Monoclinic Ta2SiGe3 from first principles

Ta2SiGe3 was derived from TiSi2 (Fddd) by replacing 75% of the Si by Ge in an ordered pattern, then replacing Ti by Ta.

How was it computed?
We optimised the atoms and lattice with plane-wave r2SCAN in VASP, keeping the symmetry. We then ran RPA@r2SCAN (VASP) on the result. For comparison we relaxed it with PBEsol (GPAW) and the machine-learned potential PET-OMAD-S.

Computing times, on virtual CPUs of a shared Intel Xeon server
Method | k-points | One run
r2SCAN (VASP) | 11×11×11 | not given
r2SCAN (GPAW) | 11×11×11 | 14 min on 8 CPUs
PBEsol (GPAW) | 11×11×11 | 4.4 min on 8 CPUs
OFR2 (VASP) | 11×11×11 | not given
LAK (VASP) | 11×11×11 | not given
RPA@r2SCAN (VASP) | n/a | not given
PET-OMAD-S | n/a | under 1 s on 1 CPU
One run is the wall time to compute the 6-atom cell from scratch, at fixed geometry with those k-points, plus any analysis of its bands, orbitals and charges, which differs between methods. The RPA's time for a cell covers about twenty starts of its program, on the primitive cell and several k-meshes, which count as one run.

The RPA's numerical error is about 5 meV per atom in a crystal with a clear gap and 15 in one without, or at times three times that, so it doesn't resolve smaller differences. The density of states is a broadened average over interpolated bands, and can be 20% or more from the value at the Fermi level itself.

Where are the atoms?
{"space_group": "C2 (No. 5)", "abc_angstrom": [4.91, 8.853, 5.01], "angles": [90, 119.27, 90], "sites": [["Ge", "2b", 0, 0.5955, 0.5], ["Ge", "2a", 0, 0.1524, 0], ["Ge", "2b", 0, 0.901, 0.5], ["Si", "2a", 0, 0.85, 0], ["Ta", "2b", 0, 0.2526, 0.5], ["Ta", "2a", 0, 0.4984, 0]]}

What does the calculation predict?
Property | r2SCAN | PBEsol | RPA@r2SCAN | PET-OMAD-S
Formation energy (eV/atom) | −0.197 | −0.327 | −0.236 | −0.363
Volume per atom (Å³) | 15.83 | 15.57 | n/a | 15.44
Bulk modulus (GPa) | n/a | n/a | n/a | 165
Density of states at E_F (states/eV per atom) | 0.27 | 0.38 | n/a | n/a

It has no band gap in r2SCAN, and the states at the Fermi level are mainly Ta d.

What is known of its stability?
At 0 K, PET-OMAD-S finds no imaginary vibration in a supercell of 48 atoms.